Relaxed structures: CaGeO3

In CaGeO3, one Ca atom in 8 was replaced by Sn or Te. All runs used one cell of 40 atoms, in which the atoms and the lattice relaxed.

CaGeO3 (Pnma), relaxed in r2SCAN+SOC:
{"group": "Pnma", "cell": {"a": 5.285, "b": 7.448, "c": 5.261}, "sites": [["Ca", "4c", 0.035, 0.25, 0.493], ["Ge", "4a", 0, 0, 0], ["O", "4c", 0.0118, 0.75, 0.0676], ["O", "8d", 0.2146, 0.5352, 0.7137]]}

CaGeO3 (Pnma), relaxed in HISS+SOC:
{"group": "Pnma", "cell": {"a": 5.247, "b": 7.399, "c": 5.227}, "sites": [["Ca", "4c", 0.0316, 0.25, 0.4939], ["Ge", "4a", 0, 0, 0], ["O", "4c", 0.0107, 0.75, 0.0634], ["O", "8d", 0.2165, 0.5329, 0.7158]]}

Sn substituting for Ca in CaGeO3 (Pnma), 1 in 8, relaxed in r2SCAN:
40
Lattice="-5.2903 0 -5.2828 5.2998 0 -5.2924 0.0048 -7.4763 -5.2876" pbc="T T T"
O -1.171 -7.266 -14.4
Sn 0.051 -5.607 -13.233
O -0.056 -5.607 -10.821
Ca 2.813 -5.607 -10.562
Ge 0.013 -3.72 -10.558
Ca -2.466 -5.607 -10.521
O 0.077 -1.867 -10.225
O -3.753 -7.265 -9.468
O -3.753 -3.95 -9.468
O 1.511 -7.217 -9.431
O 1.511 -3.997 -9.431
O -1.131 -7.258 -9.065
O -1.131 -3.957 -9.065
O 4.119 -3.949 -9.118
O -2.588 -1.865 -8.27
O 2.707 -1.873 -8.275
Ca 0.148 -5.607 -7.982
Ge -2.64 -3.735 -7.928
Ge 2.628 -3.725 -7.931
Ca -0.174 -1.86 -7.898
Ge 2.655 -0.003 -7.933
O -2.587 -5.607 -7.593
O 2.599 -5.607 -7.585
O -4.113 -3.454 -6.756
O 1.143 -3.479 -6.805
O 1.182 -0.285 -6.761
O -1.484 -3.463 -6.434
O 3.808 -3.488 -6.44
O 3.811 -0.275 -6.439
O -1.487 -0.25 -6.435
O -0.056 -5.607 -5.639
Ge 0.012 -3.733 -5.306
Ca -2.798 -1.87 -5.308
Ca 2.497 -1.868 -5.313
Ge 0.008 -0.018 -5.271
O 0.072 -1.871 -4.937
Ca -0.178 -1.878 -2.61
Ge 2.624 -0.013 -2.644
O 1.138 -0.259 -1.517
Ge 0.007 -0.005 -0.019

Sn substituting for Ca in CaGeO3 (Pnma), 1 in 8, relaxed in PBEsol:
40
Lattice="-5.3068 0 -5.2822 5.3173 0 -5.2927 0.0052 -7.4842 -5.2875" pbc="T T T"
O -1.162 -7.259 -14.387
Sn 0.103 -5.613 -13.229
O -0.07 -5.613 -10.85
Ge 0.013 -3.722 -10.557
Ca -2.439 -5.613 -10.515
Ca 2.861 -5.613 -10.545
O 0.097 -1.869 -10.191
O -3.744 -7.249 -9.49
O 1.532 -7.199 -9.45
O -3.744 -3.978 -9.49
O 1.532 -4.027 -9.45
O 4.145 -3.967 -9.105
O -1.118 -7.236 -9.046
O -1.118 -3.991 -9.046
O -2.58 -1.869 -8.303
O 2.732 -1.874 -8.308
Ca 0.186 -5.613 -7.99
Ge -2.649 -3.738 -7.928
Ge 2.639 -3.731 -7.931
Ca -0.208 -1.862 -7.889
Ge 2.663 -0.004 -7.934
O -2.621 -5.613 -7.555
O 2.594 -5.613 -7.552
O 1.129 -3.458 -6.824
O -4.147 -3.432 -6.778
O 1.165 -0.31 -6.783
O 3.804 -3.468 -6.422
O -1.506 -3.442 -6.417
O -1.508 -0.274 -6.417
O 3.806 -0.3 -6.422
O -0.075 -5.613 -5.672
Ge 0.012 -3.739 -5.306
Ca -2.838 -1.872 -5.317
Ca 2.474 -1.87 -5.322
Ge 0.008 -0.02 -5.27
O 0.092 -1.873 -4.903
Ca -0.213 -1.88 -2.602
Ge 2.634 -0.011 -2.644
O 1.124 -0.284 -1.537
Ge 0.007 -0.003 -0.018

Sn substituting for Ca in CaGeO3 (Pnma), 1 in 8, relaxed in r2SCAN+SOC:
40
Lattice="-5.2894 0 -5.2826 5.3002 0 -5.2936 0.0054 -7.4761 -5.2881" pbc="T T T"
O -1.169 -7.264 -14.402
Sn 0.044 -5.607 -13.237
O -0.057 -5.607 -10.821
Ca 2.813 -5.607 -10.565
Ge 0.014 -3.72 -10.56
Ca -2.464 -5.607 -10.521
O 0.078 -1.867 -10.225
O -3.75 -7.265 -9.469
O -3.75 -3.949 -9.469
O 1.512 -7.215 -9.432
O 1.512 -3.999 -9.432
O -1.129 -7.26 -9.066
O -1.129 -3.954 -9.066
O 4.12 -3.95 -9.119
O -2.588 -1.865 -8.271
O 2.707 -1.873 -8.277
Ca 0.147 -5.607 -7.983
Ge -2.64 -3.736 -7.929
Ge 2.628 -3.724 -7.932
Ca -0.174 -1.86 -7.898
Ge 2.655 -0.002 -7.934
O -2.579 -5.607 -7.594
O 2.604 -5.607 -7.584
O -4.111 -3.452 -6.755
O 1.143 -3.479 -6.806
O 1.184 -0.286 -6.76
O -1.483 -3.462 -6.435
O 3.809 -3.487 -6.442
O -1.486 -0.251 -6.436
O 3.812 -0.276 -6.44
O -0.055 -5.607 -5.64
Ge 0.013 -3.733 -5.307
Ca -2.797 -1.87 -5.308
Ca 2.498 -1.868 -5.314
Ge 0.009 -0.018 -5.271
O 0.073 -1.871 -4.937
Ca -0.179 -1.878 -2.61
Ge 2.623 -0.014 -2.644
O 1.138 -0.259 -1.518
Ge 0.008 -0.005 -0.019

Sn substituting for Ca in CaGeO3 (Pnma), 1 in 8, relaxed in HSE06:
40
Lattice="-5.2862 0 -5.2762 5.2951 0 -5.2852 0.0044 -7.4674 -5.2807" pbc="T T T"
O -1.173 -7.264 -14.385
Sn 0.055 -5.601 -13.218
O -0.059 -5.601 -10.799
Ca -2.467 -5.601 -10.511
Ca 2.808 -5.601 -10.546
Ge 0.013 -3.717 -10.545
O 0.08 -1.866 -10.216
O -3.754 -7.254 -9.451
O -3.754 -3.947 -9.451
O 1.507 -7.211 -9.417
O 1.507 -3.99 -9.417
O -1.133 -7.253 -9.056
O -1.133 -3.948 -9.056
O 4.113 -3.937 -9.109
O -2.588 -1.864 -8.255
O 2.703 -1.87 -8.26
Ca 0.143 -5.601 -7.971
Ge -2.638 -3.73 -7.918
Ge 2.627 -3.721 -7.921
Ca -0.171 -1.858 -7.888
Ge 2.652 -0.003 -7.923
O -2.591 -5.601 -7.585
O 2.597 -5.601 -7.58
O 1.144 -3.48 -6.793
O 1.181 -0.277 -6.752
O -4.11 -3.457 -6.748
O -1.481 -3.461 -6.429
O 3.807 -3.488 -6.434
O 3.809 -0.273 -6.434
O -1.484 -0.246 -6.43
O -0.06 -5.601 -5.625
Ge 0.011 -3.728 -5.299
Ca -2.793 -1.869 -5.3
Ca 2.498 -1.865 -5.305
Ge 0.008 -0.017 -5.264
O 0.076 -1.868 -4.935
Ca -0.175 -1.876 -2.607
Ge 2.623 -0.013 -2.641
O 1.139 -0.254 -1.513
Ge 0.007 -0.006 -0.018

Sn substituting for Ca in CaGeO3 (Pnma), 1 in 8, relaxed in HISS+SOC:
40
Lattice="-5.2516 0 -5.2494 5.2604 0 -5.2583 0.0044 -7.4233 -5.2538" pbc="T T T"
O -1.172 -7.228 -14.319
Sn 0.016 -5.567 -13.162
O -0.054 -5.567 -10.719
Ca -2.467 -5.567 -10.458
Ca 2.766 -5.567 -10.505
Ge 0.014 -3.697 -10.492
O 0.072 -1.854 -10.184
O -3.742 -7.224 -9.389
O 1.488 -7.183 -9.357
O 1.488 -3.952 -9.357
O -3.742 -3.911 -9.389
O 4.079 -3.907 -9.07
O -1.136 -7.231 -9.02
O -1.136 -3.904 -9.02
O -2.579 -1.852 -8.194
O 2.677 -1.86 -8.198
Ca 0.124 -5.567 -7.929
Ge -2.622 -3.71 -7.877
Ge 2.609 -3.697 -7.881
Ca -0.152 -1.848 -7.852
Ge 2.634 -0.002 -7.882
O -2.559 -5.567 -7.57
O 2.597 -5.567 -7.561
O -4.069 -3.451 -6.699
O 1.147 -3.476 -6.747
O 1.187 -0.261 -6.704
O -1.461 -3.454 -6.406
O 3.794 -3.482 -6.413
O 3.795 -0.257 -6.41
O -1.462 -0.23 -6.409
O -0.052 -5.567 -5.575
Ge 0.011 -3.705 -5.273
Ca -2.758 -1.856 -5.269
Ca 2.498 -1.855 -5.274
Ge 0.009 -0.014 -5.239
O 0.067 -1.857 -4.93
Ca -0.157 -1.864 -2.598
Ge 2.604 -0.014 -2.627
O 1.143 -0.236 -1.494
Ge 0.007 -0.007 -0.019

Te substituting for Ca in CaGeO3 (Pnma), 1 in 8, relaxed in r2SCAN:
40
Lattice="-5.2641 0 -5.2449 5.3818 0 -5.3639 0.0588 -7.4831 -5.3044" pbc="T T T"
O -0.925 -7.094 -14.344
Te 0.067 -5.612 -13.326
Ca 2.879 -5.612 -10.718
Ge 0.113 -3.726 -10.566
Ca -2.341 -5.612 -10.528
O 0.089 -5.612 -10.526
O 0.151 -1.842 -10.286
O -3.564 -7.377 -9.562
O -3.564 -3.847 -9.562
O 1.716 -7.328 -9.545
O 1.716 -3.897 -9.545
O 4.339 -4.13 -9.099
O -0.988 -7.398 -9.028
O -0.988 -3.827 -9.028
O 2.841 -1.907 -8.279
O -2.482 -1.835 -8.22
Ge -2.566 -7.482 -7.955
Ca 0.132 -5.612 -8.049
Ge -2.566 -3.743 -7.955
Ge 2.657 -7.474 -7.934
Ge 2.657 -3.751 -7.934
Ca -0.13 -1.82 -7.923
O -2.368 -5.612 -7.701
O 2.447 -5.612 -7.622
O 1.169 -3.428 -6.88
O 1.193 -0.143 -6.874
O -4.13 -3.599 -6.814
O -1.474 -3.516 -6.376
O 3.848 -3.528 -6.45
O -1.475 -0.214 -6.39
O 3.849 -0.226 -6.435
O 0.052 -5.612 -5.711
Ge 0.119 -7.464 -5.367
Ge 0.119 -3.76 -5.367
Ca -2.755 -1.882 -5.281
Ca 2.568 -1.86 -5.34
Ge 0.054 -0.015 -5.262
O 0.093 -1.9 -4.982
Ca -0.188 -1.922 -2.619
O 1.11 -0.314 -1.575

Te substituting for Ca in CaGeO3 (Pnma), 1 in 8, relaxed in PBEsol:
40
Lattice="-5.2798 0 -5.2467 5.3976 0 -5.3655 0.0589 -7.488 -5.3061" pbc="T T T"
O -0.918 -7.089 -14.34
Te 0.088 -5.616 -13.302
Ca 2.938 -5.616 -10.708
Ge 0.115 -3.724 -10.568
Ca -2.314 -5.616 -10.534
O 0.071 -5.616 -10.545
O 0.183 -1.842 -10.254
O -3.557 -7.345 -9.586
O 1.737 -7.303 -9.569
O -3.557 -3.887 -9.586
O 1.737 -3.929 -9.569
O 4.362 -4.143 -9.093
O -0.979 -7.388 -9.017
O -0.979 -3.845 -9.017
O 2.848 -1.905 -8.317
O -2.491 -1.839 -8.257
Ca 0.15 -5.616 -8.062
Ge -2.58 -7.483 -7.957
Ge -2.58 -3.749 -7.957
Ge 2.664 -7.48 -7.942
Ge 2.664 -3.752 -7.942
Ca -0.165 -1.827 -7.913
O -2.373 -5.616 -7.667
O 2.458 -5.616 -7.591
O 1.163 -3.411 -6.891
O 1.167 -0.143 -6.906
O -4.172 -3.601 -6.847
O -1.492 -3.484 -6.368
O 3.857 -3.506 -6.449
O 3.847 -0.26 -6.427
O -1.481 -0.238 -6.389
O 0.012 -5.616 -5.735
Ge 0.117 -7.466 -5.363
Ge 0.117 -3.766 -5.363
Ca -2.791 -1.875 -5.285
Ca 2.548 -1.869 -5.344
Ge 0.057 -0.02 -5.262
O 0.124 -1.902 -4.948
Ca -0.224 -1.917 -2.607
O 1.104 -0.333 -1.585

Te substituting for Ca in CaGeO3 (Pnma), 1 in 8, relaxed in r2SCAN+SOC:
40
Lattice="-5.2646 0 -5.2457 5.3789 0 -5.3612 0.0571 -7.4833 -5.3034" pbc="T T T"
O -0.933 -7.1 -14.344
Te 0.065 -5.612 -13.322
Ca 2.876 -5.612 -10.714
Ge 0.109 -3.726 -10.565
Ca -2.344 -5.612 -10.527
O 0.086 -5.612 -10.527
O 0.148 -1.842 -10.284
O -3.568 -7.376 -9.56
O -3.568 -3.849 -9.56
O 1.711 -7.328 -9.542
O 1.711 -3.897 -9.542
O 4.332 -4.125 -9.098
O -0.991 -7.397 -9.027
O -0.991 -3.828 -9.027
O 2.837 -1.906 -8.277
O -2.484 -1.835 -8.22
Ca 0.131 -5.612 -8.048
Ge -2.568 -3.742 -7.953
Ge 2.655 -7.474 -7.933
Ge 2.655 -3.751 -7.933
Ca -0.131 -1.821 -7.922
O -2.372 -5.612 -7.699
O 2.447 -5.612 -7.621
O 1.167 -3.429 -6.877
O 1.192 -0.147 -6.87
O -4.129 -3.595 -6.812
O -1.475 -3.515 -6.376
O 3.845 -3.528 -6.448
O -1.476 -0.214 -6.39
O 3.847 -0.226 -6.434
O 0.049 -5.612 -5.709
Ge 0.116 -7.465 -5.365
Ge 0.116 -3.76 -5.365
Ca -2.757 -1.882 -5.281
Ca 2.565 -1.86 -5.339
Ge 0.052 -0.015 -5.262
O 0.091 -1.899 -4.981
Ca -0.188 -1.921 -2.619
Ge -2.625 0.001 -2.65
O 1.11 -0.313 -1.574

Te substituting for Ca in CaGeO3 (Pnma), 1 in 8, relaxed in HSE06:
40
Lattice="-5.2527 0 -5.2333 5.3677 0 -5.3496 0.0575 -7.4689 -5.2914" pbc="T T T"
O -0.925 -7.083 -14.308
Te 0.066 -5.602 -13.297
Ca 2.868 -5.602 -10.69
Ca -2.348 -5.602 -10.511
O 0.084 -5.602 -10.488
Ge 0.109 -3.724 -10.545
O 0.146 -1.841 -10.269
O -3.556 -7.376 -9.539
O 1.711 -7.322 -9.524
O 1.711 -3.881 -9.524
O -3.556 -3.827 -9.539
O 4.328 -4.12 -9.075
O -0.988 -7.388 -9.007
O -0.988 -3.815 -9.007
O 2.836 -1.905 -8.251
O -2.475 -1.829 -8.193
Ca 0.121 -5.602 -8.023
Ge -2.564 -7.466 -7.936
Ge 2.654 -7.456 -7.915
Ge -2.564 -3.737 -7.936
Ge 2.654 -3.747 -7.915
Ca -0.124 -1.82 -7.906
O -2.361 -5.602 -7.684
O 2.429 -5.602 -7.615
O 1.166 -3.427 -6.861
O 1.186 -0.135 -6.858
O -4.125 -3.599 -6.8
O -1.473 -3.517 -6.362
O 3.834 -3.523 -6.431
O -1.476 -0.212 -6.373
O 3.838 -0.218 -6.421
O 0.053 -5.602 -5.688
Ge 0.117 -7.451 -5.349
Ge 0.117 -3.752 -5.349
Ca -2.745 -1.879 -5.266
Ca 2.566 -1.855 -5.325
Ge 0.051 -0.01 -5.253
O 0.088 -1.894 -4.978
Ca -0.182 -1.914 -2.614
O 1.109 -0.307 -1.569

Te substituting for Ca in CaGeO3 (Pnma), 1 in 8, relaxed in HISS+SOC:
40
Lattice="-5.2208 0 -5.208 5.3232 0 -5.3117 0.0512 -7.4298 -5.2598" pbc="T T T"
O -0.941 -7.052 -14.227
Te 0.044 -5.572 -13.228
Ca 2.806 -5.572 -10.621
Ge 0.097 -3.705 -10.486
Ca -2.363 -5.572 -10.446
O 0.097 -5.572 -10.431
O 0.109 -1.832 -10.232
O -3.563 -7.356 -9.465
O 1.677 -7.31 -9.454
O -3.563 -3.789 -9.465
O 1.677 -3.835 -9.454
O -1 -7.349 -8.965
O 4.28 -4.092 -9.019
O -1 -3.796 -8.965
O 2.814 -1.895 -8.175
O -2.458 -1.82 -8.123
Ca 0.105 -5.572 -7.967
Ge 2.631 -7.418 -7.867
Ge -2.552 -3.715 -7.888
Ge 2.631 -3.727 -7.867
Ca -0.109 -1.812 -7.87
O -2.371 -5.572 -7.658
O 2.414 -5.572 -7.595
O 1.157 -3.423 -6.812
O 1.183 -0.141 -6.801
O -4.089 -3.574 -6.749
O 3.802 -3.529 -6.392
O 3.809 -0.191 -6.383
O -1.463 -3.523 -6.331
O -1.47 -0.185 -6.341
O 0.071 -5.572 -5.635
Ge 0.106 -7.414 -5.319
Ge 0.106 -3.73 -5.319
Ca 2.559 -1.846 -5.292
Ca -2.713 -1.869 -5.24
Ge 0.046 -0.009 -5.226
O 0.058 -1.883 -4.972
Ca -0.16 -1.902 -2.61
Ge -2.603 0 -2.628
O 1.106 -0.292 -1.552
